Hexagonal Nb2Ni3Ga from first principles

The starting structure is Materials Project mp-1220738.

Method
VASP relaxed the atoms and the lattice in PBE, with PBE PAW potentials (Ni_pv, Ga_d, Nb_pv), a 520 eV cutoff, Gaussian smearing of 0.1 eV and 6×6×4 k-points along the computed cell's own vectors. The spins are collinear and spin–orbit coupling is left out, so no moment has an orbital part. An atom's moment is the part within a sphere round it, so the atoms' moments needn't add up to the cell's.

Computing times, on virtual CPUs of a shared Intel Xeon server
Method | k-points | Work | Runs | Total CPU time
PBE (VASP) | 6×6×4 | 1 cell of 12 atoms, relaxed | 6 | 4.6 h
A total includes any relaxation, mostly from another method's geometry, and further runs for band edges, spin states, other properties or references, whose cells and meshes can differ.

The PBE formation energy is against the pure elements, each relaxed by the same method, and has no fitted corrections. In a test on known compounds, such values lay typically 0.05 eV per atom from measured enthalpies, and over 0.18 in one case of ten. It doesn't show whether the crystal is stable against other compounds.

Structure
The crystal is hexagonal (P63/mmc). Its 12-atom cell in JSON:
{"lattice_angstrom": [[4.917, 0.0, 0.0], [-2.4585, 4.2582, 0.0], [0.0, 0.0, 7.7861]], "species": ["Ni", "Ni", "Ni", "Ni", "Ni", "Ni", "Ga", "Ga", "Nb", "Nb", "Nb", "Nb"], "fractional": [[0.1716, 0.3432, 0.75], [0.6568, 0.8284, 0.75], [0.1716, 0.8284, 0.75], [0.8284, 0.6568, 0.25], [0.3432, 0.1716, 0.25], [0.8284, 0.1716, 0.25], [0.0, 0.0, 0.0], [0.0, 0.0, 0.5], [0.6667, 0.3333, 0.9423], [0.3333, 0.6667, 0.0577], [0.3333, 0.6667, 0.4423], [0.6667, 0.3333, 0.5577]]}

Spin moments in μB, in the same order of atoms:
PBE: 0.00 0.00 0.00 0.00 0.00 0.00 0.00 0.00 0.00 0.00 0.00 0.00

Results
Property | Method and value
Net spin moment of the 12-atom cell | PBE gives 0.00 μB
Formation energy | PBE gives −0.303 eV/atom
Volume | PBE gives 13.59 Å³ per atom

In PBE the state given has no atom with a moment of 0.1 μB or more, and no gap or one of under 0.1 eV. Its spins started with sizes of 1.5 μB on Ni. The crystal was first relaxed from a start with parallel spins, and two other patterns of signs were then tried at that geometry. Both ended with much the same moments as the first. An order that wasn't tried may lie lower. The relaxation kept the symmetry of the atoms and their starting spins. Any distortions of under 0.02 Å were then averaged out.

Experiment
The measured lattice constant a is 4.885 Å (Heletta et al., 2019; one of 2 reports), while PBE gives 4.917 Å. The measured lattice constant c is 7.917 Å (Heletta et al., 2019; one of 2 reports), while PBE gives 7.786 Å.